Relaxed structures: WMoRu6

One point defect at a time was put into WMoRu6: Ru vacancy (site 1 of 2); W-on-Ru antisite (site 1 of 2); N interstitial. The perfect cell has 24 atoms. Its lattice was held, and the atoms relaxed.

A neutral Ru vacancy (site 1 of 2) in WMoRu6 (P-6m2), 24-atom cell, relaxed in PBEsol:
23
Lattice="2.7196 -4.7105 -4.3183 -5.4392 0 -4.3183 2.7196 4.7105 -4.3183" pbc="T T T"
Ru -0.027 -1.577 -10.8
Ru -1.354 -0.778 -8.639
Ru 1.354 -0.782 -8.637
Mo -2.698 1.558 -8.637
Ru -0.003 1.561 -8.635
Mo 2.736 1.552 -8.639
Ru -1.366 -3.915 -6.491
W -2.701 -1.581 -6.478
Ru -0.012 -1.57 -6.464
W 2.737 -1.558 -6.499
Ru -1.366 0.782 -6.479
Ru 1.352 0.812 -6.473
Ru 4.079 0.792 -6.476
W -0.002 3.119 -6.456
Ru 2.709 -3.155 -4.348
Ru -4.074 -0.774 -4.32
Ru -1.352 -0.769 -4.288
Ru 1.353 -0.795 -4.317
Ru -0.014 1.536 -4.291
Mo -2.696 1.566 -4.316
Ru 1.382 3.954 -4.346
Ru -0.02 -1.565 -2.17
Ru 1.345 0.8 -2.148

A neutral W-on-Ru antisite (site 1 of 2) in WMoRu6 (P-6m2), 24-atom cell, relaxed in PBEsol:
24
Lattice="2.7196 -4.7105 -4.3183 -5.4392 0 -4.3183 2.7196 4.7105 -4.3183" pbc="T T T"
Ru 0.001 -1.564 -10.798
Ru 1.392 0.762 -10.787
Ru 4.063 -0.77 -8.655
Ru -0.008 1.563 -8.657
Ru -1.357 -0.775 -8.617
Ru 1.352 -0.781 -8.637
Mo 2.69 1.582 -8.541
W -2.709 -1.576 -6.478
Ru 0.037 -1.587 -6.486
Ru -4.056 0.772 -6.492
Ru -1.348 0.785 -6.458
Ru 1.355 0.781 -6.475
Ru 4.085 0.775 -6.497
W -0.04 3.099 -6.505
Ru 2.743 3.127 -6.463
W 2.736 -1.515 -6.45
Mo -2.745 1.59 -4.414
Ru 2.706 -3.144 -4.322
Ru -4.084 -0.775 -4.32
Ru -1.363 -0.771 -4.315
Ru 1.349 -0.786 -4.316
Ru -0.021 1.577 -4.3
Mo 2.717 1.572 -4.318
W -1.335 0.771 -2.159

A neutral N interstitial in WMoRu6 (P-6m2), 24-atom cell, relaxed in PBEsol:
25
Lattice="2.7196 -4.7105 -4.3183 -5.4392 0 -4.3183 2.7196 4.7105 -4.3183" pbc="T T T"
Ru 1.356 0.699 -10.839
Ru -1.362 -0.758 -8.637
Ru 1.365 -0.811 -8.633
Ru 4.086 -0.773 -8.643
Ru -0.073 1.52 -8.597
Mo 2.819 1.513 -8.575
Ru 1.362 -3.922 -6.471
W 2.73 -1.578 -6.476
W -2.814 -1.515 -6.546
Ru 0.072 -1.524 -6.516
Ru -4.08 0.781 -6.468
Ru -1.373 0.812 -6.48
Ru 1.369 0.766 -6.479
Ru 4.068 0.769 -6.462
Ru -2.703 3.142 -6.472
W -0.007 3.143 -6.441
N -1.36 -2.356 -5.395
Mo -2.709 1.567 -4.353
Ru 2.706 -3.157 -4.324
Ru -4.087 -0.787 -4.326
Ru 1.365 -0.761 -4.335
Ru -1.353 -0.697 -4.275
Ru -0.019 1.56 -4.323
Mo 2.711 1.574 -4.32
Ru 0.009 -1.563 -2.152
